LiScBr4 (Cmmm)

This crystal was built from CuAlBr4 (Cmmm; itself made from CrBr2 by substitution) by replacing Cu by Li, then replacing Al by Sc.

VASP relaxed the cell in PBE+D3(BJ), with PBE PAW potentials (Li_sv, Sc_sv, Br), a 520 eV cutoff, Gaussian smearing of 0.02 eV. That geometry also served for G0W0@PBE (VASP). A copy was also relaxed with the machine-learned potential SevenNet-0+D3(BJ).

Computing times, on virtual CPUs of a shared server
Method | k-points | One run
PBE+D3(BJ) (VASP) | 4×4×7 | not given
r2SCAN (GPAW) | 4×4×7 | 2.2 min on 2 CPUs
PBE0 (VASP) | 2×2×4 | not given
G0W0@PBE (VASP) | 2×2×3 | not given
SevenNet-0+D3(BJ) | n/a | under 1 s on 1 CPU
One run is the wall time to compute the 6-atom cell from scratch, at fixed geometry with those k-points, plus any analysis of its bands, orbitals and charges, which differs between methods.

A machine-learned potential finds that this structure, once disturbed, distorts and gains at least 5 meV per atom. The G0W0@PBE gap is rough, as its k-mesh is coarse. The formation energy's elemental references include the Br2 molecule.

The crystal is orthorhombic (Cmmm). Its primitive cell in extended XYZ format, in Å:
6
Lattice="-4.7082 4.3513 0 4.7082 4.3513 0 0 0 -3.8949" pbc="T T T"
Sc 0 0 0
Li 0 4.351 -1.947
Br 0 2.606 0
Br 0 6.097 0
Br -2.876 4.351 -1.947
Br 2.876 4.351 -1.947

Property | Method and value
Band gap (eV) | PBE+D3(BJ) gives 2.07, G0W0@PBE gives 4.57
Formation energy (eV/atom) | PBE+D3(BJ) gives −1.854, SevenNet-0+D3(BJ) gives −1.894
Volume per atom (Å³) | PBE+D3(BJ) gives 26.60, SevenNet-0+D3(BJ) gives 26.70
Mean static permittivity | PBE+D3(BJ) gives 15.5
Harmonic-mean hole mass (m_e) | PBE+D3(BJ) gives 1.30
Mean electronic permittivity | PBE+D3(BJ) gives 4.15

In PBE+D3(BJ) the gap is direct; the valence edge is mainly Br p; the conduction edge is mainly Sc d.

At 0 K, PBE+D3(BJ) finds a vibration that is very soft or unstable.